Relaxed structures: FeCoC2O6

Biaxial strain was applied to FeCoC2O6 in the (0001) plane. Positive strain is tensile. The atoms and the rest of the lattice relaxed, so that the only stress is the imposed one.

FeCoC2O6 (R-3), -0.8% biaxial strain in the (0001) plane, spin-polarized, relaxed in LDA (VASP):
{"group": "R-3", "cell": {"a": 4.562, "c": 14.499}, "sites": [["C", "6c", 0, 0, 0.2495], ["Co", "3b", 0, 0, 0.5], ["Fe", "3a", 0, 0, 0], ["O", "18f", 0.0011, 0.7182, 0.2495]]}

FeCoC2O6 (R-3), -1.6% biaxial strain in the (0001) plane, spin-polarized, relaxed in LDA (VASP):
{"group": "R-3", "cell": {"a": 4.525, "c": 14.656}, "sites": [["C", "6c", 0, 0, 0.2495], ["Co", "3b", 0, 0, 0.5], ["Fe", "3a", 0, 0, 0], ["O", "18f", 0.0013, 0.285, 0.2494]]}

FeCoC2O6 (R-3), -2.4% biaxial strain in the (0001) plane, spin-polarized, relaxed in LDA (VASP):
{"group": "R-3", "cell": {"a": 4.489, "c": 14.821}, "sites": [["C", "6c", 0, 0, 0.2494], ["Co", "3b", 0, 0, 0.5], ["Fe", "3a", 0, 0, 0], ["O", "18f", 0.0013, 0.7141, 0.2494]]}

FeCoC2O6 (R-3), -2.4% biaxial strain in the (0001) plane, other dimensions held, spin-polarized, relaxed in LDA (VASP):
{"group": "R-3", "cell": {"a": 4.489, "c": 14.346}, "sites": [["C", "6c", 0, 0, 0.2494], ["Co", "3b", 0, 0, 0.5], ["Fe", "3a", 0, 0, 0], ["O", "18f", 0.0015, 0.7147, 0.2493]]}
